Relaxed structures: MnVO4

Films of MnVO4 with (100) faces were cut to different thicknesses. Each has the bulk's composition, and bare surfaces. Indices refer to the conventional cell of the ordered crystal (Cmmm). On the tetragonal axes of the simpler crystal in which V and Mn aren't told apart, (100) is of the type {110}. The in-plane lattice was held at the bulk's, and all atoms relaxed.

The (100) surface of MnVO4 (Cmmm), 6.3 Å film, spin-polarized, relaxed in PBEsol (GPAW):
12
Lattice="6.3737 0 0 0 2.8215 0 0 0 18.6394" pbc="T T F"
O 0 0 6.374
Mn 0 1.411 7.479
O 1.965 1.411 7.587
O 4.409 1.411 7.587
V 3.187 0 8.01
O 0 0 8.906
O 3.187 0 9.734
V 0 0 10.63
O 1.222 1.411 11.052
O 5.151 1.411 11.052
Mn 3.187 1.411 11.16
O 3.187 0 12.265

The (100) surface of MnVO4 (Cmmm), 9.4 Å film, spin-polarized, relaxed in PBEsol (GPAW):
18
Lattice="6.3737 0 0 0 2.8215 0 0 0 21.7845" pbc="T T F"
O 0 0 6.496
O 1.965 1.411 7.524
O 4.409 1.411 7.524
Mn 0 1.411 7.615
V 3.187 0 7.862
O 0 0 9
O 3.187 0 9.588
V 0 0 10.892
O 1.296 1.411 10.892
Mn 3.187 1.411 10.892
O 5.077 1.411 10.892
O 3.187 0 12.197
O 0 0 12.784
V 3.187 0 13.922
Mn 0 1.411 14.169
O 1.965 1.411 14.26
O 4.409 1.411 14.26
O 0 0 15.288

The (100) surface of MnVO4 (Cmmm), 12.6 Å film, spin-polarized, relaxed in PBEsol (GPAW):
24
Lattice="6.3737 0 0 0 2.8215 0 0 0 24.9295" pbc="T T F"
O 0 0 6.38
Mn 0 1.411 7.49
O 1.967 1.411 7.521
O 4.406 1.411 7.521
V 3.187 0 7.92
O 0 0 8.889
O 3.187 0 9.65
V 0 0 10.685
O 1.274 1.411 10.859
O 5.1 1.411 10.859
Mn 3.187 1.411 11.006
O 3.187 0 12.186
O 0 0 12.743
Mn 0 1.411 13.923
O 1.913 1.411 14.071
O 4.461 1.411 14.071
V 3.187 0 14.245
O 0 0 15.28
O 3.187 0 16.04
V 0 0 17.009
O 1.22 1.411 17.409
Mn 3.187 1.411 17.439
O 5.154 1.411 17.409
O 3.187 0 18.549
